Relaxed structures: ScInGa2O6

One point defect at a time was put into ScInGa2O6: Sc vacancy; Sc interstitial. The perfect cell has 40 atoms. Its lattice was held, and the atoms relaxed.

A neutral Sc interstitial in ScInGa2O6 (R3), 40-atom cell, relaxed in PBEsol (VASP):
{"group": "R3", "cell": {"a": 10.385, "c": 14.035}, "sites": [["Ga", "3a", 0, 0, 0.3296], ["Ga", "3a", 0, 0, 0.6863], ["Ga", "9b", 0.0008, 0.5031, 0.6469], ["Ga", "9b", 0.0013, 0.4983, 0.3462], ["In", "3a", 0, 0, 0.118], ["In", "9b", 0.1711, 0.3444, 0.4649], ["O", "9b", 0.0047, 0.6561, 0.2592], ["O", "9b", 0.0116, 0.8119, 0.0783], ["O", "9b", 0.0135, 0.361, 0.7414], ["O", "9b", 0.0179, 0.1976, 0.5751], ["O", "9b", 0.0384, 0.8681, 0.7647], ["O", "9b", 0.1598, 0.0179, 0.2485], ["O", "9b", 0.1637, 0.4855, 0.5934], ["O", "9b", 0.1677, 0.1462, 0.4163], ["Sc", "3a", 0, 0, 0.5184], ["Sc", "3a", 0, 0, 0.8756], ["Sc", "9b", 0.0131, 0.5051, 0.8558]]}
